Relaxed structures: Ga3N2P

In Ga3N2P, every Ga atom was replaced by Al or In. Each began in the structure of Ga3N2P, and the atoms and the lattice relaxed within its symmetry.

In3N2P (P3m1), relaxed in PBE (GPAW):
{"group": "P3m1", "cell": {"a": 3.748, "c": 9.412}, "sites": [["In", "1a", 0, 0, 0.3643], ["In", "1b", "1/3", "2/3", 0.9642], ["In", "1c", "2/3", "1/3", 0.6651], ["N", "1b", "1/3", "2/3", 0.7333], ["N", "1c", "2/3", "1/3", 0.4325], ["P", "1a", 0, 0, 0.0905]]}

In3N2P (P3m1), relaxed in r2SCAN (our DFT code):
{"group": "P3m1", "cell": {"a": 3.72, "c": 9.326}, "sites": [["In", "1a", 0, 0, 0.3645], ["In", "1b", "1/3", "2/3", 0.9644], ["In", "1c", "2/3", "1/3", 0.6652], ["N", "1b", "1/3", "2/3", 0.7328], ["N", "1c", "2/3", "1/3", 0.4326], ["P", "1a", 0, 0, 0.0906]]}

Al3N2P (P3m1), held on the lattice of Ga3N2P, relaxed in PBE (GPAW):
{"group": "P3m1", "cell": {"a": 3.455, "c": 8.646}, "sites": [["Al", "1a", 0, 0, 0.3698], ["Al", "1b", "1/3", "2/3", 0.9582], ["Al", "1c", "2/3", "1/3", 0.6639], ["N", "1b", "1/3", "2/3", 0.7322], ["N", "1c", "2/3", "1/3", 0.4384], ["P", "1a", 0, 0, 0.0875]]}

Al3N2P (P3m1), held on the lattice of Ga3N2P, relaxed in r2SCAN (our DFT code):
{"group": "P3m1", "cell": {"a": 3.395, "c": 8.454}, "sites": [["Al", "1a", 0, 0, 0.3694], ["Al", "1b", "1/3", "2/3", 0.9587], ["Al", "1c", "2/3", "1/3", 0.664], ["N", "1b", "1/3", "2/3", 0.7317], ["N", "1c", "2/3", "1/3", 0.4379], ["P", "1a", 0, 0, 0.0882]]}
